Computed properties of Sc3InO (Pmmm)

The starting structure is a calculated one from the Alexandria database (agm003131304).

The geometry is from r2SCAN (our DFT code, 500 eV cutoff) under symmetry constraints. Values from PBEsol (our DFT code) follow a separate relaxation.

Computing times, on virtual CPUs of a shared AMD EPYC server
Method | k-points | One run
r2SCAN (our DFT code) | 12×9×6 | 44 s on 1 CPU
PBEsol (our DFT code) | 12×9×6 | 33 s on 1 CPU
MS2 (VASP) | 12×9×6 | not given
r2SCAN-L (VASP) | 12×9×6 | not given
HSE06 (our DFT code) | 10×7×5 | 40 s on 4 CPUs
HISS (our DFT code) | 10×7×5 | 42 s on 4 CPUs
One run is the wall time to compute the 5-atom cell from scratch, at fixed geometry with those k-points, plus any analysis of its bands, orbitals and charges, which differs between methods.

The plasma energy is the unscreened one, from the bands' slopes on the Fermi surface, which was sampled on a fine grid of its own, and not on the k-mesh. It is not the plasmon's energy, which is shifted by transitions between bands. Among metals that have been measured, Drude fits to optical data mostly come within 10% of such values for simple and noble metals. They are up to about 40% lower for transition metals and their compounds, and lower still for strongly correlated ones. The mean over directions is a root mean square. The resistivity is only the part that phonons cause in a perfect, ordered crystal, by the Boltzmann equation with harmonic phonons and no thermal expansion. In tests, half of 74 compounds measured 1.1 to 2 times r2SCAN's value, or 1.2 to 2.1 times PBEsol's, in part from their defects. A quarter measured more, carbides often several times as much, and a few about a third less than was computed. Oxides are less sure: in IrO₂, both functionals give only about a quarter of a clean crystal's value. The mean over directions is the inverse of the mean conductivity, and is near a polycrystal's value.

The crystal is orthorhombic (Pmmm). Its primitive cell in JSON:
{"lattice_angstrom": [[3.3555, 0.0, 0.0], [0.0, 4.2906, 0.0], [0.0, 0.0, 6.2568]], "species": ["O", "Sc", "Sc", "Sc", "In"], "fractional": [[0.0, 0.5, 0.0], [0.0, 0.0, 0.0], [0.5, 0.5, 0.242], [0.5, 0.5, 0.758], [0.0, 0.0, 0.5]]}

At 0 K, r2SCAN finds no imaginary vibration in a supercell of 120 atoms.

Formation energy (eV/atom): r2SCAN gives −1.563, PBEsol gives −1.504
Volume per atom (Å³): r2SCAN gives 18.02, PBEsol gives 17.50
Resistivity from phonons at 300 K (mean over directions), in μΩ cm: r2SCAN gives 29.8, PBEsol gives 27.4
Drude plasma energy (mean over directions), in eV: r2SCAN gives 3.21, PBEsol gives 3.26

It has no band gap in r2SCAN, and the states at the Fermi level are mainly Sc d. It has none in HSE06 or HISS either.